Relaxed structures: In5GaP6

One point defect at a time was put into In5GaP6: P vacancy (site 1 of 3); In-on-P antisite (site 1 of 3). The perfect cell has 36 atoms. Its lattice was held, and the atoms relaxed.

In5GaP6 (C2), relaxed in r2SCAN:
{"group": "C2", "cell": {"a": 13.027, "b": 5.828, "c": 8.248, "beta": 108.4}, "sites": [["Ga", "2a", 0, 0.6661, 0], ["In", "2b", 0, 0.6672, 0.5], ["In", "4c", 0.1642, 0.1672, 0.3273], ["In", "4c", 0.1664, 0.166, 0.8378], ["P", "4c", 0.0016, 0.4305, 0.7631], ["P", "4c", 0.1583, 0.8995, 0.0786], ["P", "4c", 0.167, 0.9202, 0.5838]]}

In5GaP6 (C2), relaxed in r2SCAN+D3(BJ)-ATM:
{"group": "C2", "cell": {"a": 12.98, "b": 5.807, "c": 8.218, "beta": 108.4}, "sites": [["Ga", "2a", 0, 0.6661, 0], ["In", "2b", 0, 0.667, 0.5], ["In", "4c", 0.1642, 0.1673, 0.3273], ["In", "4c", 0.1664, 0.1661, 0.8379], ["P", "4c", 0.0016, 0.4305, 0.7632], ["P", "4c", 0.1583, 0.8994, 0.0786], ["P", "4c", 0.167, 0.9202, 0.5838]]}

A neutral P vacancy (site 1 of 3) in In5GaP6 (C2), 36-atom cell, spin-polarized, relaxed in r2SCAN:
35
Lattice="3.9094 -2.9141 7.8273 -2.6042 5.8282 7.8263 -6.5136 -8.7423 -0.001" pbc="T T T"
In -5.215 -7.762 2.634
P -3.084 -6.399 3.124
P -3.219 -0.52 3.471
Ga -1.311 -1.904 3.931
P -5.949 -3.533 4.486
P 0.603 -0.574 4.546
In -3.856 -4.89 5.055
In -3.992 0.945 5.537
P -1.99 -3.283 5.753
P -1.946 2.504 5.807
In -0.06 -4.807 6.49
In -6.223 -1.976 6.522
In -0.019 0.963 6.511
P -4.525 -6.304 7.112
P 1.926 -3.36 7.23
In -3.005 -1.862 7.683
In -2.58 -7.795 7.807
In -2.578 3.935 7.836
P -0.855 -0.509 8.436
P -0.617 -6.311 8.471
P -7.106 -3.368 8.485
In -5.029 0.994 8.902
In -5.167 -4.893 9.174
In 1.176 -1.925 9.238
P -3.269 -3.311 9.842
P -3.318 -9.173 9.865
P -3.234 2.553 9.904
In -1.282 -4.851 10.46
In -1.32 0.94 10.483
P 0.745 2.308 11.136
Ga -3.928 -7.808 11.734
Ga -3.901 -1.973 11.731
P -2.066 -0.595 12.409
In -6.432 -4.864 13.058
P -4.38 -3.377 13.627

A neutral P vacancy (site 1 of 3) in In5GaP6 (C2), 36-atom cell, spin-polarized, relaxed in PBEsol (doubtful):
35
Lattice="3.8915 -2.9003 7.7928 -2.5934 5.8005 7.7923 -6.4849 -8.7008 -0.0005" pbc="T T T"
In -5.191 -7.723 2.622
P -3.067 -6.36 3.095
P -3.215 -0.511 3.469
Ga -1.31 -1.894 3.909
P -5.927 -3.512 4.486
P 0.599 -0.569 4.525
In -3.838 -4.865 5.025
In -3.992 0.923 5.545
P -1.986 -3.263 5.732
P -1.946 2.483 5.787
In -0.063 -4.787 6.465
In -6.17 -1.937 6.498
In -0.019 0.956 6.486
P -4.505 -6.272 7.077
P 1.912 -3.341 7.202
In -2.997 -1.85 7.656
In -2.57 -7.759 7.769
In -2.562 3.926 7.795
P -0.603 -6.296 8.434
P -7.066 -3.339 8.439
P -0.859 -0.507 8.402
In -4.983 0.962 8.819
In -5.146 -4.868 9.131
In 1.163 -1.915 9.205
P -3.305 -9.131 9.818
P -3.251 -3.301 9.8
P -3.219 2.547 9.844
In -1.27 -4.842 10.418
In -1.318 0.94 10.44
P 0.738 2.301 11.087
Ga -3.919 -7.78 11.687
Ga -3.89 -1.963 11.681
P -2.059 -0.594 12.358
In -6.406 -4.839 13.004
P -4.36 -3.364 13.568

A neutral P vacancy (site 1 of 3) in In5GaP6 (C2), 36-atom cell, spin-polarized, relaxed in r2SCAN+D3(BJ)-ATM:
35
Lattice="3.8953 -2.9036 7.799 -2.5947 5.8072 7.798 -6.49 -8.7107 -0.0011" pbc="T T T"
In -5.197 -7.733 2.623
P -3.068 -6.375 3.102
P -3.21 -0.514 3.47
Ga -1.308 -1.895 3.916
P -5.929 -3.521 4.47
P 0.603 -0.572 4.529
In -3.839 -4.873 5.028
In -3.987 0.934 5.54
P -1.985 -3.268 5.733
P -1.943 2.492 5.786
In -0.061 -4.788 6.467
In -6.187 -1.964 6.499
In -0.019 0.959 6.488
P -4.506 -6.281 7.082
P 1.917 -3.346 7.208
In -3.007 -1.852 7.651
In -2.57 -7.769 7.779
In -2.566 3.922 7.807
P -0.611 -6.291 8.441
P -0.86 -0.508 8.404
P -7.077 -3.353 8.451
In -5.002 0.985 8.851
In -5.147 -4.877 9.139
In 1.164 -1.917 9.21
P -3.309 -9.141 9.83
P -3.254 -3.299 9.804
P -3.224 2.544 9.868
In -1.274 -4.834 10.423
In -1.316 0.937 10.447
P 0.742 2.3 11.097
Ga -3.916 -7.782 11.693
Ga -3.886 -1.966 11.687
P -2.058 -0.595 12.367
In -6.406 -4.846 13.013
P -4.358 -3.366 13.578

A neutral In-on-P antisite (site 1 of 3) in In5GaP6 (C2), 36-atom cell, relaxed in r2SCAN:
36
Lattice="3.9094 -2.9141 7.8273 -2.6042 5.8282 7.8263 -6.5136 -8.7423 -0.001" pbc="T T T"
In -2.445 -4.731 1.514
In -5.218 -7.765 2.608
P -3.156 -6.425 3.312
P -3.165 -0.539 3.3
Ga -1.299 -1.837 4.006
P -5.942 -3.66 4.434
P 0.583 -0.52 4.548
In -3.863 -4.899 5.225
P -1.951 2.531 5.741
P -1.967 -3.28 5.816
In -6.541 -2.127 6.317
In -0.039 -4.852 6.464
In -0.029 1.004 6.482
P 1.926 -3.378 7.124
In -4.577 -0.444 7.137
P -4.539 -6.319 7.208
In -2.572 -7.801 7.836
In -2.627 3.916 7.798
In -2.587 -2.094 8.034
P -0.596 -6.331 8.472
P -7.156 -3.395 8.459
P -0.676 -0.461 8.473
In 1.3 -1.956 9.132
In -5.2 -4.869 9.186
P -3.291 -9.197 9.844
P -3.246 -3.45 10.027
P -3.232 2.69 9.965
In -1.34 1.048 10.406
In -1.237 -4.933 10.503
P -5.766 -6.425 11.123
Ga -3.926 -7.832 11.677
Ga -3.927 -1.97 11.766
P -2.153 -0.469 12.249
In -0.09 -1.761 12.878
In -6.501 -4.848 12.987
P -4.525 -3.358 13.609

A neutral In-on-P antisite (site 1 of 3) in In5GaP6 (C2), 36-atom cell, relaxed in PBEsol (doubtful: it relaxed to a cell whose proportions differ from the given one's by over 8%):
36
Lattice="3.8915 -2.9003 7.7928 -2.5934 5.8005 7.7923 -6.4849 -8.7008 -0.0005" pbc="T T T"
In -2.469 -4.717 1.502
In -5.19 -7.727 2.603
P -3.149 -6.383 3.31
P -3.148 -0.554 3.271
Ga -1.289 -1.843 3.984
P -5.926 -3.625 4.434
P 0.577 -0.518 4.527
In -3.854 -4.862 5.211
P -1.939 2.51 5.723
P -1.947 -3.276 5.786
In -6.541 -2.085 6.299
In -0.032 -4.84 6.437
In -0.02 0.999 6.458
P 1.923 -3.369 7.09
In -4.561 -0.448 7.124
P -4.522 -6.282 7.183
In -2.566 -7.759 7.801
In -2.613 3.887 7.767
In -2.544 -2.062 7.967
P -0.61 -6.29 8.44
P -7.129 -3.372 8.423
P -0.646 -0.459 8.444
In -5.179 -4.835 9.147
In 1.311 -1.954 9.09
P -3.269 -9.153 9.803
P -3.226 2.656 9.915
P -3.236 -3.408 9.958
In -1.335 1.032 10.366
In -1.252 -4.901 10.457
P -5.746 -6.392 11.072
Ga -3.913 -7.793 11.627
Ga -3.911 -1.953 11.709
P -2.122 -0.489 12.211
In -0.058 -1.788 12.813
In -6.482 -4.827 12.926
P -4.529 -3.331 13.542

A neutral In-on-P antisite (site 1 of 3) in In5GaP6 (C2), 36-atom cell, relaxed in r2SCAN+D3(BJ)-ATM:
36
Lattice="3.8953 -2.9036 7.799 -2.5947 5.8072 7.798 -6.49 -8.7107 -0.0011" pbc="T T T"
In -2.429 -4.714 1.511
In -5.2 -7.736 2.597
P -3.143 -6.404 3.298
P -3.154 -0.534 3.291
Ga -1.295 -1.826 3.996
P -5.917 -3.653 4.414
P 0.584 -0.516 4.532
In -3.846 -4.884 5.206
P -1.944 2.522 5.721
P -1.962 -3.265 5.797
In -6.512 -2.124 6.29
In -0.041 -4.834 6.439
In -0.028 1.003 6.458
P 1.918 -3.364 7.098
In -4.56 -0.439 7.109
P -4.52 -6.298 7.183
In -2.561 -7.775 7.809
In -2.618 3.904 7.768
In -2.586 -2.09 8.01
P -0.589 -6.312 8.44
P -7.129 -3.381 8.426
P -0.68 -0.459 8.439
In 1.29 -1.949 9.098
In -5.181 -4.852 9.154
P -3.282 -9.166 9.808
P -3.219 2.689 9.932
P -3.232 -3.444 9.996
In -1.336 1.048 10.364
In -1.227 -4.919 10.464
P -5.745 -6.403 11.083
Ga -3.913 -7.806 11.634
Ga -3.913 -1.965 11.725
P -2.151 -0.463 12.2
In -0.095 -1.748 12.831
In -6.476 -4.829 12.94
P -4.504 -3.348 13.562
